Ti3WGe8 (Amm2)

This crystal was modelled from Ti3WAl8 (Amm2; itself made from TiAl2 by substitution) by replacing Al by Ge.

The geometry is from r2SCAN (our DFT code, 500 eV cutoff) under symmetry constraints. Single-point runs followed with PBE (VASP). Values from PBEsol (our DFT code) and the machine-learned potential SevenNet-0 follow a separate relaxation.

Computing times, on virtual CPUs of a shared Intel Xeon (Granite Rapids) server
Method | k-points | One run
r2SCAN (our DFT code) | 4×8×8 | 3.9 min on 2 CPUs
r2SCAN (VASP) | 4×8×8 | not given
PBEsol (our DFT code) | 4×8×8 | 4.1 min on 1 CPU
PBE (VASP) | 4×8×8 | not given
SCAN (VASP) | 4×8×8 | not given
SevenNet-0 | n/a | under 1 s on 1 CPU
One run is the wall time to compute the 12-atom cell from scratch, at fixed geometry with those k-points, plus any analysis of its bands, orbitals and charges, which differs between methods.

The cell's proportions changed by 33% as it relaxed. A machine-learned potential finds that this structure, once disturbed, distorts and gains at least 5 meV per atom. The density of states is a broadened average over interpolated bands, and can be 20% or more from the value at the Fermi level itself.

The crystal is orthorhombic (Amm2). Its primitive cell in POSCAR format:
Ti3WGe8
1.0
7.2037 0 0
0 1.8165 7.4404
0 -1.8165 7.4404
Ge Ti W
8 3 1
Direct
0 0.5013 0.5013
0.7458 0.0008 0.0008
0.7484 0.3124 0.3124
0.7501 0.6899 0.6899
0.5 0.5013 0.5013
0.2542 0.0008 0.0008
0.2516 0.3124 0.3124
0.2499 0.6899 0.6899
0 0.1466 0.1466
0 0.8479 0.8479
0.5 0.848 0.848
0.5 0.1489 0.1489

Property | r2SCAN | PBEsol | SevenNet-0 | PBE
Formation energy (eV/atom) | −0.070 | −0.189 | −0.285 | n/a
Volume per atom (Å³) | 16.23 | 15.89 | 16.30 | n/a
Bulk modulus (GPa) | n/a | n/a | 121 | n/a
Density of states within 0.4 eV of E_F (states/eV per atom) | 0.52 | 0.56 | n/a | 0.57

It has no band gap in r2SCAN.

At 0 K, SevenNet-0 finds no imaginary vibration at the zone centre.